CoIr3Sb8 (Pm-3m)

This crystal was derived from IrSn2 (Fm-3m) by replacing Sn by Sb, then replacing 25% of the Ir by Co in an ordered pattern.

Method
r2SCAN: meta-GGA DFT (our DFT code), gave the structure
PBEsol: plane-wave DFT (our DFT code), relaxed for itself
PET-OMat-S: machine-learned potential, relaxed for itself

Computing times, on virtual CPUs of a shared AMD EPYC server
Method | k-points | One run
r2SCAN (our DFT code) | 5×5×5 | 35 s on 1 CPU
PBEsol (our DFT code) | 5×5×5 | 24 s on 1 CPU
LAK (VASP) | 5×5×5 | not given
PET-OMat-S | n/a | under 1 s on 1 CPU
PBEsol+DMFT (w2dynamics) | 6×6×6 | not given
One run is the wall time to compute the 12-atom cell from scratch, at fixed geometry with those k-points, plus any analysis of its bands, orbitals and charges, which differs between methods. DMFT's k-points and times are for primitive cells, which can have fewer atoms, and one run covers its bands and all the iterations of its loop.

The properties listed below are for a state with no moment on Co. The density of states is a broadened average over interpolated bands, and can be 20% or more from the value at the Fermi level itself.

Structure
data_CoIr3Sb8
_symmetry_space_group_name_H-M 'Pm-3m'
_symmetry_Int_Tables_number 221
_cell_length_a 6.413
_cell_length_b 6.413
_cell_length_c 6.413
_cell_angle_alpha 90
_cell_angle_beta 90
_cell_angle_gamma 90
loop_
_atom_site_label
_atom_site_fract_x
_atom_site_fract_y
_atom_site_fract_z
Sb1 0.247 0.247 0.247
Co1 0 0 0
Ir1 0 0.5 0.5

Properties
Property | Method and value
Formation energy (eV/atom) | r2SCAN gives −0.072, PBEsol gives −0.125, PET-OMat-S gives −0.111
Volume per atom (Å³) | r2SCAN gives 21.97, PBEsol gives 21.57, PET-OMat-S gives 22.43
Bulk modulus (GPa) | r2SCAN gives 122, PBEsol gives 127, PET-OMat-S gives 117
Density of states within 0.4 eV of E_F (states/eV per atom) | r2SCAN gives 0.48, PBEsol gives 0.51
Shear modulus (GPa) | r2SCAN gives 36, PBEsol gives 40, PET-OMat-S gives 24
Debye temperature from elasticity (K) | r2SCAN gives 226, PBEsol gives 238, PET-OMat-S gives 187

It has no band gap in r2SCAN, and the states at the Fermi level are mainly Sb p, Ir d and Co d. Dynamical mean-field theory (PBEsol+DMFT in w2dynamics; U = 7.3 eV and J = 0.88 eV on Co d; a static U of 2 eV on Sb p) describes the paramagnet at 600 K. Such results depend on U and J, and some true Mott insulators stay metals. The paramagnet is a Fermi liquid. It has a mass enhancement of 1.1 and no large unscreened d moment.

Stability
At 0 K, PBEsol finds no imaginary vibration at the zone centre. Its r2SCAN energy of mixing from IrSb2 and CoSb2 in the Fm-3m structure is +9 meV/atom.